Computed properties of Ga2Al4AsPSb4 (P3m1)

This crystal was modelled from GaAl2PSb2 (P3m1; itself made from AlSb by substitution) by replacing 50% of the P by As in an ordered pattern.

Structure relaxed by PBE in the program VASP. Also run on that structure: the hybrid HSE06@PBE (GPAW) and SCAN (GPAW). Relaxed separately: the machine-learned potential PET-OMat-S+D3(BJ).

Computing times, on virtual CPUs of a shared server
Method | k-points | One run
PBE (VASP) | 8×8×1 | not given
SCAN (GPAW) | 8×8×1 | 9.8 min on 4 CPUs
HSE06@PBE (GPAW) | 4×4×1 | 72 s on 4 CPUs
PET-OMat-S+D3(BJ) | n/a | under 1 s on 1 CPU
One run is the wall time to compute the 12-atom cell from scratch, at fixed geometry with those k-points, plus any analysis of its bands, orbitals and charges, which differs between methods.

The formation energy's elemental references include orthorhombic P.

The crystal is trigonal, P3m1 (No. 156), with a = 4.259 Å, c = 20.889 Å. Its sites are Al 1a (0, 0, 0.9893), 1b (1/3, 2/3, 0.6599), 1a (0, 0, 0.5143), 1c (2/3, 1/3, 0.3386); As 1c (2/3, 1/3, 0.9541); P 1a (0, 0, 0.6287); Ga 1c (2/3, 1/3, 0.8346), 1b (1/3, 2/3, 0.1642); Sb 1b (1/3, 2/3, 0.7887), 1c (2/3, 1/3, 0.4672), 1b (1/3, 2/3, 0.2923), 1a (0, 0, 0.1183).

At 0 K, PET-OMat-S+D3(BJ) finds no imaginary vibration in a supercell of 48 atoms.

Property | Method and value
Band gap (eV) | PBE gives 0.08, HSE06@PBE gives 0.68, SCAN gives 0.34
Formation energy (eV/atom) | PBE gives −0.233, PET-OMat-S+D3(BJ) gives −0.155
Volume per atom (Å³) | PBE gives 27.34, PET-OMat-S+D3(BJ) gives 26.33
Bulk modulus (GPa) | PET-OMat-S+D3(BJ) gives 58

The PBE gap is so narrow that the bands may be crossed or inverted.